Relaxed structures: Ag4PdNiSn2

Biaxial strain was applied to Ag4PdNiSn2 in the (001) plane. Positive strain is tensile. Indices refer to the conventional cell of the ordered crystal (Pm). The atoms and the rest of the lattice relaxed, so that the only stress is the imposed one.

Ag4PdNiSn2 (Pm), relaxed in LAK (VASP):
{"group": "Pm", "cell": {"a": 4.915, "b": 4.773, "c": 6.402, "beta": 90.29}, "sites": [["Ag", "1a", 0.1883, 0, 0.7484], ["Ag", "1a", 0.1988, 0, 0.2505], ["Ag", "1a", 0.6988, 0, 0.5066], ["Ag", "1b", 0.3022, 0.5, 0.9923], ["Ni", "1b", 0.7979, 0.5, 0.7538], ["Pd", "1b", 0.8053, 0.5, 0.2479], ["Sn", "1a", 0.7124, 0, 0.9905], ["Sn", "1b", 0.2962, 0.5, 0.5099]]}

Ag4PdNiSn2 (Pm), +1% biaxial strain in the (001) plane, relaxed in PBEsol (VASP):
{"group": "Pm", "cell": {"a": 4.905, "b": 4.66, "c": 5.867, "beta": 90.4}, "sites": [["Ag", "1a", 0.1685, 0, 0.7473], ["Ag", "1a", 0.1795, 0, 0.2507], ["Ag", "1a", 0.6838, 0, 0.5043], ["Ag", "1b", 0.316, 0.5, 0.9948], ["Ni", "1b", 0.8163, 0.5, 0.754], ["Pd", "1b", 0.8218, 0.5, 0.2486], ["Sn", "1a", 0.6935, 0, 0.995], ["Sn", "1b", 0.3207, 0.5, 0.5052]]}

Ag4PdNiSn2 (Pm), +2% biaxial strain in the (001) plane, relaxed in PBEsol (VASP):
{"group": "Pm", "cell": {"a": 4.954, "b": 4.706, "c": 5.797, "beta": 90.49}, "sites": [["Ag", "1a", 0.1664, 0, 0.7473], ["Ag", "1a", 0.1769, 0, 0.2507], ["Ag", "1a", 0.6821, 0, 0.5033], ["Ag", "1b", 0.3172, 0.5, 0.9956], ["Ni", "1b", 0.8172, 0.5, 0.7538], ["Pd", "1b", 0.8246, 0.5, 0.2489], ["Sn", "1a", 0.6916, 0, 0.9954], ["Sn", "1b", 0.324, 0.5, 0.5048]]}

Ag4PdNiSn2 (Pm), +3% biaxial strain in the (001) plane, relaxed in PBEsol (VASP):
{"group": "Pm", "cell": {"a": 5.003, "b": 4.752, "c": 5.733, "beta": 90.57}, "sites": [["Ag", "1a", 0.1647, 0, 0.7475], ["Ag", "1a", 0.1748, 0, 0.2507], ["Ag", "1a", 0.6809, 0, 0.5024], ["Ag", "1b", 0.3179, 0.5, 0.9963], ["Ni", "1b", 0.8178, 0.5, 0.7537], ["Pd", "1b", 0.8268, 0.5, 0.2492], ["Sn", "1a", 0.6901, 0, 0.9958], ["Sn", "1b", 0.3271, 0.5, 0.5044]]}

Ag4PdNiSn2 (Pm), +3% biaxial strain in the (001) plane, relaxed in LAK (VASP):
{"group": "Pm", "cell": {"a": 5.063, "b": 4.915, "c": 6.125, "beta": 90.78}, "sites": [["Ag", "1a", 0.1778, 0, 0.747], ["Ag", "1a", 0.1878, 0, 0.2505], ["Ag", "1a", 0.6898, 0, 0.5019], ["Ag", "1b", 0.3105, 0.5, 0.9961], ["Ni", "1b", 0.7985, 0.5, 0.7543], ["Pd", "1b", 0.8203, 0.5, 0.2494], ["Sn", "1a", 0.7041, 0, 0.9914], ["Sn", "1b", 0.3113, 0.5, 0.5093]]}

Ag4PdNiSn2 (Pm), +3% biaxial strain in the (001) plane, other dimensions held, relaxed in PBEsol (VASP):
{"group": "Pm", "cell": {"a": 5.003, "b": 4.752, "c": 5.948, "beta": 90.3}, "sites": [["Ag", "1a", 0.1676, 0, 0.7467], ["Ag", "1a", 0.1779, 0, 0.2514], ["Ag", "1a", 0.6841, 0, 0.5042], ["Ag", "1b", 0.3151, 0.5, 0.9946], ["Ni", "1b", 0.8155, 0.5, 0.7557], ["Pd", "1b", 0.8228, 0.5, 0.2473], ["Sn", "1a", 0.6952, 0, 0.9955], ["Sn", "1b", 0.3218, 0.5, 0.5046]]}
